Relaxed structures: In4Ga3As7

One point defect at a time was put into In4Ga3As7: As-on-Ga antisite (site 2 of 3); Ga vacancy (site 3 of 3); As vacancy (site 2 of 7). The perfect cell has 28 atoms. Its lattice was held, and the atoms relaxed.

In4Ga3As7 (P1), relaxed in r2SCAN:
28
Lattice="0 -8.3645 0 9.103 -2.0911 0.0071 -3.8255 4.1822 9.5258" pbc="T T T"
As 0.196 -8.364 0.067
As 0.196 -4.182 0.067
In 7.762 -8.364 0.443
In 7.762 -4.182 0.443
As 3.317 -6.274 1.521
As 3.317 -2.091 1.521
Ga 1.954 -4.182 1.783
Ga 1.954 0 1.783
As 6.605 -8.365 2.818
As 6.605 -4.182 2.818
Ga 5.246 -6.273 3.082
Ga 5.246 -2.091 3.082
As 0.784 -4.183 3.962
As 0.784 -0.001 3.962
Ga -0.546 -6.274 4.334
Ga -0.546 -2.091 4.334
As 4.302 -6.273 5.338
As 4.302 -2.091 5.338
In 2.776 -4.182 5.7
In 2.776 0 5.7
As -1.326 -2.091 6.666
As -1.326 2.091 6.666
In -2.836 -4.182 7.074
In -2.836 0.001 7.074
As 1.994 -4.183 8.206
As 1.994 -0.001 8.206
In 0.48 -2.091 8.585
In 0.48 2.091 8.585

In4Ga3As7 (P1), relaxed in PBEsol:
28
Lattice="0 -8.3436 0 9.0787 -2.0859 0.0071 -3.8152 4.1718 9.4996" pbc="T T T"
As 0.196 -8.343 0.066
As 0.196 -4.171 0.066
In 7.741 -8.343 0.443
In 7.741 -4.171 0.443
As 3.309 -6.258 1.516
As 3.309 -2.086 1.516
Ga 1.953 -4.172 1.779
Ga 1.953 0 1.779
As 6.589 -8.344 2.809
As 6.589 -4.172 2.809
Ga 5.236 -6.258 3.069
Ga 5.236 -2.086 3.069
As 0.782 -4.173 3.951
As 0.782 -0.001 3.951
Ga -0.542 -6.258 4.321
Ga -0.542 -2.087 4.321
As 4.29 -6.258 5.322
As 4.29 -2.086 5.322
In 2.765 -4.171 5.684
In 2.765 0 5.684
As -1.322 -2.085 6.65
As -1.322 2.086 6.65
In -2.834 -4.171 7.056
In -2.834 0.001 7.056
As 1.99 -4.173 8.184
As 1.99 -0.001 8.184
In 0.476 -2.086 8.564
In 0.476 2.085 8.564

In4Ga3As7 (P1), relaxed in HSE06:
28
Lattice="0 -8.3745 0 9.1169 -2.0936 0.0054 -3.8331 4.1872 9.5337" pbc="T T T"
As 0.185 -8.374 0.065
As 0.185 -4.187 0.065
In 7.768 -8.374 0.437
In 7.768 -4.187 0.437
As 3.323 -6.281 1.514
As 3.323 -2.094 1.514
Ga 1.955 -4.187 1.78
Ga 1.955 0 1.78
As 6.62 -8.375 2.815
As 6.62 -4.187 2.815
Ga 5.256 -6.281 3.083
Ga 5.256 -2.093 3.083
As 0.794 -4.188 3.971
As 0.794 -0.001 3.971
Ga -0.543 -6.281 4.342
Ga -0.543 -2.094 4.342
As 4.309 -6.281 5.345
As 4.309 -2.094 5.345
In 2.786 -4.187 5.707
In 2.786 0 5.707
As -1.335 -2.093 6.678
As -1.335 2.094 6.678
In -2.844 -4.187 7.084
In -2.844 0 7.084
As 1.991 -4.187 8.21
As 1.991 0 8.21
In 0.48 -2.094 8.587
In 0.48 2.094 8.587

In4Ga3As7 (P1), relaxed in HISS:
28
Lattice="0 -8.3082 0 9.0537 -2.077 0.0047 -3.8072 4.1541 9.4655" pbc="T T T"
As 0.183 -8.308 0.065
As 0.183 -4.154 0.065
In 7.713 -8.308 0.432
In 7.713 -4.154 0.432
As 3.301 -6.231 1.503
As 3.301 -2.077 1.503
Ga 1.941 -4.154 1.767
Ga 1.941 0 1.767
As 6.576 -8.308 2.794
As 6.576 -4.154 2.794
Ga 5.22 -6.231 3.06
Ga 5.22 -2.077 3.06
As 0.789 -4.154 3.942
As 0.789 0 3.942
Ga -0.539 -6.232 4.312
Ga -0.539 -2.078 4.312
As 4.28 -6.231 5.306
As 4.28 -2.077 5.306
In 2.767 -4.154 5.667
In 2.767 0 5.667
As -1.328 -2.077 6.63
As -1.328 2.078 6.63
In -2.826 -4.154 7.034
In -2.826 0 7.034
As 1.976 -4.155 8.15
As 1.976 0 8.15
In 0.474 -2.077 8.524
In 0.474 2.077 8.524

A neutral As-on-Ga antisite (site 2 of 3) in In4Ga3As7 (P1), 28-atom cell, relaxed in r2SCAN:
28
Lattice="0 -8.3645 0 9.103 -2.0911 0.0071 -3.8255 4.1822 9.5258" pbc="T T T"
As 0.119 -8.35 0.051
As 0.202 -4.187 0.065
In 7.751 -4.211 0.446
In 7.725 -8.326 0.457
As 3.382 -6.146 1.498
As 3.396 -2.239 1.488
Ga 1.946 -4.185 1.789
As 1.971 -0.004 1.789
As 6.579 -8.363 2.826
As 6.646 -4.187 2.83
Ga 5.264 -6.246 3.088
Ga 5.269 -2.126 3.08
As 0.788 -4.188 3.971
As 0.718 0.017 4.047
Ga -0.589 -6.24 4.352
Ga -0.543 -2.114 4.36
As 4.31 -6.255 5.332
As 4.297 -2.106 5.316
In 2.766 -4.184 5.715
In 2.811 0.006 5.662
As -1.344 -2.088 6.678
As -1.343 2.09 6.685
In -2.841 -4.181 7.082
In 6.245 -2.09 7.073
As 1.969 -4.18 8.213
As 2.036 -0.01 8.158
In 0.486 -2.063 8.557
In 0.505 2.054 8.556

A neutral As-on-Ga antisite (site 2 of 3) in In4Ga3As7 (P1), 28-atom cell, relaxed in PBEsol:
28
Lattice="0 -8.3436 0 9.0787 -2.0859 0.0071 -3.8152 4.1718 9.4996" pbc="T T T"
As 0.124 -8.331 0.049
As 0.2 -4.178 0.061
In 7.732 -4.2 0.444
In 7.708 -8.308 0.458
As 3.369 -6.14 1.495
As 3.379 -2.221 1.485
Ga 1.938 -4.175 1.784
As 1.971 -0.005 1.785
As 6.562 -8.343 2.817
As 6.625 -4.174 2.818
Ga 5.254 -6.231 3.08
Ga 5.255 -2.117 3.071
As 0.784 -4.178 3.961
As 0.722 0.017 4.032
Ga -0.584 -6.226 4.338
Ga -0.539 -2.108 4.345
As 4.3 -6.237 5.321
As 4.281 -2.101 5.303
In 2.804 0.008 5.648
In 2.754 -4.175 5.702
As -1.338 -2.08 6.659
As -1.34 2.081 6.667
In -2.829 -4.171 7.062
In 6.225 -2.086 7.052
As 2.028 -0.009 8.139
As 1.964 -4.171 8.194
In 0.484 -2.059 8.536
In 0.5 2.051 8.533

A neutral As-on-Ga antisite (site 2 of 3) in In4Ga3As7 (P1), 28-atom cell, relaxed in HSE06:
28
Lattice="0 -8.3745 0 9.1169 -2.0936 0.0054 -3.8331 4.1872 9.5337" pbc="T T T"
As 0.115 -8.355 0.055
As 0.189 -4.189 0.062
In 7.76 -4.21 0.441
In 7.731 -8.335 0.451
As 3.375 -6.16 1.494
As 3.395 -2.24 1.485
Ga 1.946 -4.191 1.784
As 1.978 -0.002 1.783
As 6.592 -8.373 2.822
As 6.66 -4.194 2.826
Ga 5.268 -6.254 3.088
Ga 5.276 -2.133 3.079
As 0.798 -4.192 3.979
As 0.735 0.02 4.038
Ga -0.585 -6.248 4.358
Ga -0.538 -2.115 4.363
As 4.318 -6.266 5.343
As 4.304 -2.108 5.325
In 2.777 -4.192 5.724
In 2.817 0.005 5.671
As -1.349 -2.088 6.688
As -1.35 2.093 6.697
In -2.844 -4.184 7.093
In 6.254 -2.092 7.08
As 1.963 -4.186 8.217
As 2.032 -0.011 8.165
In 0.484 -2.065 8.565
In 0.504 2.053 8.564

A neutral As-on-Ga antisite (site 2 of 3) in In4Ga3As7 (P1), 28-atom cell, relaxed in HISS:
28
Lattice="0 -8.3082 0 9.0537 -2.077 0.0047 -3.8072 4.1541 9.4655" pbc="T T T"
As 0.081 -8.266 0.042
As 0.194 -4.148 0.067
In 7.659 -8.252 0.435
In 7.705 -4.167 0.432
As 3.344 -6.153 1.49
As 3.413 -2.233 1.467
Ga 1.96 -4.164 1.765
As 1.938 -0.012 1.772
As 6.558 -8.311 2.805
As 6.629 -4.178 2.809
Ga 5.232 -6.218 3.065
Ga 5.262 -2.132 3.05
As 0.804 -4.153 3.948
As 0.717 0.036 4.036
Ga -0.58 -6.188 4.345
Ga -0.529 -2.094 4.342
As 4.287 -6.218 5.299
As 4.284 -2.087 5.277
In 2.797 0.003 5.627
In 2.769 -4.154 5.677
As -1.354 -2.072 6.641
As -1.351 2.091 6.663
In 6.209 -2.069 7.032
In 6.209 -6.221 7.054
As 1.937 -4.143 8.144
As 2.017 -0.023 8.101
In 0.462 -2.049 8.502
In 0.51 2.031 8.496

A neutral Ga vacancy (site 3 of 3) in In4Ga3As7 (P1), 28-atom cell, relaxed in r2SCAN:
27
Lattice="0 -8.3645 0 9.103 -2.0911 0.0071 -3.8255 4.1822 9.5258" pbc="T T T"
As 0.209 -8.376 0.059
As 0.211 -4.178 0.063
In 7.757 -8.368 0.5
In 7.748 -4.182 0.462
As 3.3 -6.274 1.534
As 3.316 -2.075 1.515
Ga 1.923 0.005 1.84
Ga 1.928 -4.165 1.859
As 6.596 -4.187 2.844
As 6.712 -8.358 2.934
Ga 5.266 -6.316 3.091
Ga 5.287 -2.041 3.072
As 0.706 -4.225 4.003
As 0.698 0.038 3.995
Ga -0.507 -2.092 4.343
As 4.318 -2.088 5.34
As 4.301 -6.281 5.357
In 2.743 -4.173 5.684
In 2.729 -0.007 5.669
As -1.185 2.089 6.359
As -1.352 -2.097 6.669
In -2.776 -4.279 7.05
In -2.768 0.096 7.055
As 1.982 -4.207 8.224
As 1.977 0.012 8.207
In 0.375 2.088 8.512
In 0.468 -2.097 8.585

A neutral Ga vacancy (site 3 of 3) in In4Ga3As7 (P1), 28-atom cell, relaxed in PBEsol:
27
Lattice="0 -8.3436 0 9.0787 -2.0859 0.0071 -3.8152 4.1718 9.4996" pbc="T T T"
As 0.217 -8.359 0.058
As 0.219 -4.17 0.06
In 7.736 -8.35 0.513
In 7.728 -4.173 0.466
As 3.298 -6.259 1.537
As 3.3 -2.067 1.512
Ga 1.923 -4.157 1.883
Ga 1.914 0.013 1.862
As 6.592 -4.178 2.85
As 6.76 -8.34 2.987
Ga 5.272 -6.31 3.085
Ga 5.289 -2.025 3.055
As 0.651 -4.292 4.013
As 0.639 0.116 4.003
Ga -0.456 -2.085 4.324
As 4.29 -6.265 5.348
As 4.294 -2.082 5.318
In 2.702 -0.003 5.641
In 2.716 -4.163 5.665
As -1.151 2.083 6.224
As -1.352 -2.089 6.64
In -2.757 -4.285 7.025
In -2.756 0.119 7.025
As 1.969 -4.208 8.21
As 1.964 0.018 8.183
In 0.335 2.079 8.463
In 0.461 -2.092 8.559

A neutral Ga vacancy (site 3 of 3) in In4Ga3As7 (P1), 28-atom cell, relaxed in HSE06:
27
Lattice="0 -8.3745 0 9.1169 -2.0936 0.0054 -3.8331 4.1872 9.5337" pbc="T T T"
As 0.192 -4.192 0.046
As 0.183 -8.395 0.051
In 7.759 -8.386 0.518
In 7.758 -4.2 0.467
As 3.294 -6.276 1.531
As 3.321 -2.069 1.487
Ga 1.926 -4.161 1.818
Ga 1.919 0.009 1.801
As 6.572 -4.2 2.83
As 6.74 -8.371 2.971
Ga 5.26 -6.35 3.084
Ga 5.289 -2.031 3.055
As 0.783 -4.106 4.011
As 0.749 -0.049 4.013
Ga -0.608 -2.088 4.379
As 4.346 -2.083 5.343
As 4.297 -6.293 5.361
In 2.787 -4.166 5.726
In 2.759 -0.021 5.71
As -1.174 2.094 6.328
As -1.382 -2.106 6.71
In -2.789 -4.301 7.044
In -2.761 0.106 7.059
As 1.981 -4.203 8.244
As 1.973 0.006 8.228
In 0.392 2.093 8.491
In 0.466 -2.099 8.593

A neutral As vacancy (site 2 of 7) in In4Ga3As7 (P1), 28-atom cell, spin-polarized, relaxed in r2SCAN:
27
Lattice="0 -8.3645 0 9.103 -2.0911 0.0071 -3.8255 4.1822 9.5258" pbc="T T T"
As 0.112 -8.32 0.112
As 0.054 -4.424 0.115
In 7.846 -4.271 0.347
In 7.536 -8.565 1.278
As 3.32 -2.121 1.379
As 3.26 -6.278 1.468
Ga 1.892 -4.15 1.726
Ga 1.938 -0.079 1.735
As 6.684 -4.183 2.746
Ga 5.342 -2.056 2.854
Ga 4.983 -5.856 3.115
As 0.806 -0.031 3.934
As 0.872 -4.149 3.995
Ga -0.504 -6.249 4.105
Ga -0.524 -2.112 4.359
As 4.411 -2.062 5.183
As 4.297 -6.258 5.373
In 2.807 -0.045 5.666
In 2.838 -4.1 5.84
As -1.375 2.087 6.498
As -1.304 -2.085 6.688
In -2.823 -4.161 7.12
In 6.233 -2.108 7.121
As 2.009 0.01 8.162
As 2.154 -4.19 8.443
In 0.492 2.144 8.415
In 0.557 -2.125 8.569

A neutral As vacancy (site 2 of 7) in In4Ga3As7 (P1), 28-atom cell, spin-polarized, relaxed in PBEsol:
27
Lattice="0 -8.3436 0 9.0787 -2.0859 0.0071 -3.8152 4.1718 9.4996" pbc="T T T"
As 0.091 -8.279 0.116
As 0.032 -4.452 0.119
In 7.846 -4.268 0.339
In 7.471 -8.556 1.322
As 3.308 -2.112 1.365
As 3.252 -6.266 1.453
Ga 1.888 -4.145 1.714
Ga 1.93 -0.073 1.724
As 6.674 -4.164 2.725
Ga 5.339 -2.04 2.828
Ga 4.99 -5.862 3.095
As 0.801 -0.022 3.924
As 0.871 -4.136 3.983
Ga -0.508 -6.228 4.115
Ga -0.523 -2.101 4.344
As 4.406 -2.052 5.155
As 4.288 -6.247 5.358
In 2.797 -0.047 5.655
In 2.841 -4.089 5.814
As -1.382 2.081 6.496
As -1.3 -2.076 6.672
In -2.821 -4.143 7.109
In 6.203 -2.109 7.11
As 2.006 0.014 8.146
As 2.179 -4.176 8.424
In 0.5 2.152 8.385
In 0.565 -2.126 8.539
